Relaxed structures: PtVMoS6

Hydrostatic pressure was applied to PtVMoS6. The atoms and the lattice relaxed at each pressure.

PtVMoS6 (Cm), at 1 GPa, relaxed in r2SCAN+rVV10 (VASP):
{"group": "Cm", "cell": {"a": 12.203, "b": 3.313, "c": 7.987, "beta": 103.77}, "sites": [["Mo", "2a", 0.4756, 0.5, 0.967], ["Pt", "2a", 0.1685, 0.5, 0.3358], ["S", "2a", 0.0248, 0, 0.2904], ["S", "2a", 0.1297, 0.5, 0.0286], ["S", "2a", 0.2084, 0.5, 0.6406], ["S", "2a", 0.3106, 0, 0.3828], ["S", "2a", 0.3402, 0, 0.9824], ["S", "2a", 0.485, 0.5, 0.6754], ["V", "2a", 0.3571, 0, 0.6971]]}

PtVMoS6 (Cm), at 1 GPa, relaxed in rev-vdW-DF2 (VASP):
{"group": "Cm", "cell": {"a": 12.088, "b": 3.294, "c": 7.942, "beta": 102.76}, "sites": [["Mo", "2a", 0.475, 0.5, 0.9661], ["Pt", "2a", 0.1684, 0.5, 0.3359], ["S", "2a", 0.0214, 0, 0.2892], ["S", "2a", 0.1306, 0.5, 0.0265], ["S", "2a", 0.2076, 0.5, 0.6429], ["S", "2a", 0.3138, 0, 0.3841], ["S", "2a", 0.3369, 0, 0.9842], ["S", "2a", 0.4883, 0.5, 0.673], ["V", "2a", 0.3579, 0, 0.698]]}

PtVMoS6 (Cm), at 2 GPa, relaxed in r2SCAN+rVV10 (VASP):
{"group": "Cm", "cell": {"a": 12.081, "b": 3.303, "c": 7.931, "beta": 103.16}, "sites": [["Mo", "2a", 0.4755, 0.5, 0.9669], ["Pt", "2a", 0.1685, 0.5, 0.3357], ["S", "2a", 0.0236, 0, 0.291], ["S", "2a", 0.1305, 0.5, 0.0275], ["S", "2a", 0.2076, 0.5, 0.6417], ["S", "2a", 0.3119, 0, 0.3822], ["S", "2a", 0.3388, 0, 0.9837], ["S", "2a", 0.4863, 0.5, 0.674], ["V", "2a", 0.3573, 0, 0.6973]]}

PtVMoS6 (Cm), at 2 GPa, relaxed in rev-vdW-DF2 (VASP):
{"group": "Cm", "cell": {"a": 11.982, "b": 3.283, "c": 7.891, "beta": 102.21}, "sites": [["Mo", "2a", 0.4748, 0.5, 0.9661], ["Pt", "2a", 0.1684, 0.5, 0.3359], ["S", "2a", 0.0202, 0, 0.2897], ["S", "2a", 0.1313, 0.5, 0.0255], ["S", "2a", 0.2069, 0.5, 0.644], ["S", "2a", 0.315, 0, 0.3835], ["S", "2a", 0.3356, 0, 0.9854], ["S", "2a", 0.4895, 0.5, 0.6717], ["V", "2a", 0.3581, 0, 0.6982]]}

PtVMoS6 (Cm), at 4 GPa, relaxed in r2SCAN+rVV10 (VASP):
{"group": "Cm", "cell": {"a": 11.892, "b": 3.283, "c": 7.841, "beta": 102.23}, "sites": [["Mo", "2a", 0.4752, 0.5, 0.9667], ["Pt", "2a", 0.1686, 0.5, 0.3358], ["S", "2a", 0.0215, 0, 0.2917], ["S", "2a", 0.1319, 0.5, 0.0257], ["S", "2a", 0.2064, 0.5, 0.6436], ["S", "2a", 0.314, 0, 0.3814], ["S", "2a", 0.3366, 0, 0.9859], ["S", "2a", 0.4884, 0.5, 0.6717], ["V", "2a", 0.3575, 0, 0.6976]]}

PtVMoS6 (Cm), at 4 GPa, relaxed in rev-vdW-DF2 (VASP):
{"group": "Cm", "cell": {"a": 11.814, "b": 3.263, "c": 7.805, "beta": 101.35}, "sites": [["Mo", "2a", 0.4746, 0.5, 0.9661], ["Pt", "2a", 0.1685, 0.5, 0.3359], ["S", "2a", 0.0182, 0, 0.2906], ["S", "2a", 0.1325, 0.5, 0.0238], ["S", "2a", 0.2059, 0.5, 0.6457], ["S", "2a", 0.3171, 0, 0.3826], ["S", "2a", 0.3335, 0, 0.9874], ["S", "2a", 0.4915, 0.5, 0.6696], ["V", "2a", 0.3583, 0, 0.6983]]}
